Crystal record: HfTa3Si4 (Pmmn)

HfTa3Si4 was modelled from HfTi3Si4 (Pmm2; itself made from TiSi by substitution) by replacing Ti by Ta.

Structure relaxed by PBEsol in the program VASP. Relaxed separately: the machine-learned potential PET-OMAD-S.

Computing times, on virtual CPUs of a shared server
Method | k-points | One run
PBEsol (VASP) | 9×5×4 | 4.5 min on 2 CPUs
SCAN (VASP) | 9×5×4 | 4.6 min on 6 CPUs
PET-OMAD-S | n/a | under 1 s on 1 CPU
One run is the wall time to compute the 16-atom cell from scratch, at fixed geometry with those k-points, plus any analysis of its bands, orbitals and charges, which differs between methods.

A machine-learned potential finds that this structure, once disturbed, distorts and gains at least 185 meV per atom. The density of states is a broadened average over interpolated bands, and can be 20% or more from the value at the Fermi level itself.

The crystal is orthorhombic (Pmmn). Its primitive cell in POSCAR format:
HfTa3Si4
1.0
3.5984 0 0
0 7.5371 0
0 0 9.3238
Si Ta Hf
8 6 2
Direct
0 0.7454 0.2808
0 0.2546 0.2808
0.5 0.2454 0.02
0.5 0.7546 0.02
0 0.7512 0.7738
0 0.2488 0.7738
0.5 0.2512 0.527
0.5 0.7488 0.527
0.5 0.5 0.2812
0 0 0.0196
0 0.5 0.5276
0.5 0.5 0.7731
0.5 0 0.7731
0 0 0.5276
0 0.5 0.0272
0.5 0 0.2735

Property | Method and value
Formation energy (eV/atom) | PBEsol gives −0.361, PET-OMAD-S gives −0.358
Volume per atom (Å³) | PBEsol gives 15.80, PET-OMAD-S gives 15.89
Density of states within 0.4 eV of E_F (states/eV per atom) | PBEsol gives 0.42

It has no band gap in PBEsol.

At 0 K, PET-OMAD-S finds it unstable, with imaginary vibration at the zone centre (down to 53i cm⁻¹).